Relaxed structures: Ir3Si

In Ir3Si, one Si atom in 8 was replaced by Pb or Bi. All runs used one cell of 32 atoms, in which the atoms and the lattice relaxed.

Ir3Si (I4/mcm), relaxed in r2SCAN+rVV10:
{"group": "I4/mcm", "cell": {"a": 5.228, "c": 7.966}, "sites": [["Ir", "4a", 0, 0, 0.25], ["Ir", "8h", 0.1843, 0.3157, 0], ["Si", "4b", 0, 0.5, 0.25]]}

Pb substituting for Si in Ir3Si (I4/mcm), 1 in 8, relaxed in r2SCAN:
{"group": "I-4m2", "cell": {"a": 7.442, "c": 16.255}, "sites": [["Ir", "8g", 0.2379, 0.2379, 0], ["Ir", "8h", 0.247, 0.253, 0.25], ["Ir", "8i", 0, 0.1843, 0.1262], ["Ir", "8i", 0, 0.1907, 0.6355], ["Ir", "8i", 0, 0.316, 0.8732], ["Ir", "8i", 0, 0.3176, 0.3748], ["Pb", "2b", 0, 0, 0.5], ["Si", "2a", 0, 0, 0], ["Si", "2c", 0, 0.5, 0.25], ["Si", "2d", 0, 0.5, 0.75], ["Si", "4e", 0, 0, 0.2465], ["Si", "4f", 0, 0.5, 0.5007]]}

Pb substituting for Si in Ir3Si (I4/mcm), 1 in 8, relaxed in PBEsol:
{"group": "I-4m2", "cell": {"a": 7.411, "c": 16.227}, "sites": [["Ir", "8g", 0.2383, 0.2383, 0], ["Ir", "8h", 0.2471, 0.2529, 0.25], ["Ir", "8i", 0, 0.1853, 0.1263], ["Ir", "8i", 0, 0.1918, 0.6349], ["Ir", "8i", 0, 0.3146, 0.8733], ["Ir", "8i", 0, 0.3164, 0.3748], ["Pb", "2b", 0, 0, 0.5], ["Si", "2a", 0, 0, 0], ["Si", "2c", 0, 0.5, 0.25], ["Si", "2d", 0, 0.5, 0.75], ["Si", "4e", 0, 0, 0.2469], ["Si", "4f", 0, 0.5, 0.5008]]}

Pb substituting for Si in Ir3Si (I4/mcm), 1 in 8, relaxed in r2SCAN+rVV10:
{"group": "I-4m2", "cell": {"a": 7.419, "c": 16.219}, "sites": [["Ir", "8g", 0.2383, 0.2383, 0], ["Ir", "8h", 0.247, 0.253, 0.25], ["Ir", "8i", 0, 0.1847, 0.1262], ["Ir", "8i", 0, 0.191, 0.6353], ["Ir", "8i", 0, 0.3156, 0.8732], ["Ir", "8i", 0, 0.3172, 0.3749], ["Pb", "2b", 0, 0, 0.5], ["Si", "2a", 0, 0, 0], ["Si", "2c", 0, 0.5, 0.25], ["Si", "2d", 0, 0.5, 0.75], ["Si", "4e", 0, 0, 0.2466], ["Si", "4f", 0, 0.5, 0.5008]]}

Pb substituting for Si in Ir3Si (I4/mcm), 1 in 8, relaxed in HSE06:
{"group": "I-4m2", "cell": {"a": 7.401, "c": 16.201}, "sites": [["Ir", "8g", 0.2386, 0.2386, 0], ["Ir", "8h", 0.2476, 0.2524, 0.25], ["Ir", "8i", 0, 0.1842, 0.1258], ["Ir", "8i", 0, 0.191, 0.6352], ["Ir", "8i", 0, 0.3166, 0.8732], ["Ir", "8i", 0, 0.3183, 0.3744], ["Pb", "2b", 0, 0, 0.5], ["Si", "2a", 0, 0, 0], ["Si", "2c", 0, 0.5, 0.25], ["Si", "2d", 0, 0.5, 0.75], ["Si", "4e", 0, 0, 0.2466], ["Si", "4f", 0, 0.5, 0.5006]]}

Bi substituting for Si in Ir3Si (I4/mcm), 1 in 8, relaxed in r2SCAN:
{"group": "I-4m2", "cell": {"a": 7.451, "c": 16.239}, "sites": [["Bi", "2b", 0, 0, 0.5], ["Ir", "8g", 0.2389, 0.2389, 0], ["Ir", "8h", 0.2474, 0.2526, 0.25], ["Ir", "8i", 0, 0.184, 0.1258], ["Ir", "8i", 0, 0.1905, 0.6352], ["Ir", "8i", 0, 0.3161, 0.8732], ["Ir", "8i", 0, 0.3181, 0.3742], ["Si", "2a", 0, 0, 0], ["Si", "2c", 0, 0.5, 0.25], ["Si", "2d", 0, 0.5, 0.75], ["Si", "4e", 0, 0, 0.2463], ["Si", "4f", 0, 0.5, 0.5004]]}

Bi substituting for Si in Ir3Si (I4/mcm), 1 in 8, relaxed in PBEsol:
{"group": "I-4m2", "cell": {"a": 7.419, "c": 16.216}, "sites": [["Bi", "2b", 0, 0, 0.5], ["Ir", "8g", 0.2389, 0.2389, 0], ["Ir", "8h", 0.2475, 0.2525, 0.25], ["Ir", "8i", 0, 0.1851, 0.126], ["Ir", "8i", 0, 0.1916, 0.6347], ["Ir", "8i", 0, 0.3148, 0.8733], ["Ir", "8i", 0, 0.3169, 0.3743], ["Si", "2a", 0, 0, 0], ["Si", "2c", 0, 0.5, 0.25], ["Si", "2d", 0, 0.5, 0.75], ["Si", "4e", 0, 0, 0.2467], ["Si", "4f", 0, 0.5, 0.5005]]}

Bi substituting for Si in Ir3Si (I4/mcm), 1 in 8, relaxed in r2SCAN+rVV10:
{"group": "I-4m2", "cell": {"a": 7.428, "c": 16.202}, "sites": [["Bi", "2b", 0, 0, 0.5], ["Ir", "8g", 0.2391, 0.2391, 0], ["Ir", "8h", 0.2475, 0.2525, 0.25], ["Ir", "8i", 0, 0.1844, 0.1258], ["Ir", "8i", 0, 0.1909, 0.635], ["Ir", "8i", 0, 0.3157, 0.8733], ["Ir", "8i", 0, 0.3176, 0.3743], ["Si", "2a", 0, 0, 0], ["Si", "2c", 0, 0.5, 0.25], ["Si", "2d", 0, 0.5, 0.75], ["Si", "4e", 0, 0, 0.2464], ["Si", "4f", 0, 0.5, 0.5004]]}

Bi substituting for Si in Ir3Si (I4/mcm), 1 in 8, relaxed in HSE06:
{"group": "I-4m2", "cell": {"a": 7.412, "c": 16.171}, "sites": [["Bi", "2b", 0, 0, 0.5], ["Ir", "8g", 0.2398, 0.2398, 0], ["Ir", "8h", 0.248, 0.252, 0.25], ["Ir", "8i", 0, 0.184, 0.1255], ["Ir", "8i", 0, 0.191, 0.6348], ["Ir", "8i", 0, 0.3166, 0.8734], ["Ir", "8i", 0, 0.3183, 0.3738], ["Si", "2a", 0, 0, 0], ["Si", "2c", 0, 0.5, 0.25], ["Si", "2d", 0, 0.5, 0.75], ["Si", "4e", 0, 0, 0.2464], ["Si", "4f", 0, 0.5, 0.5002]]}
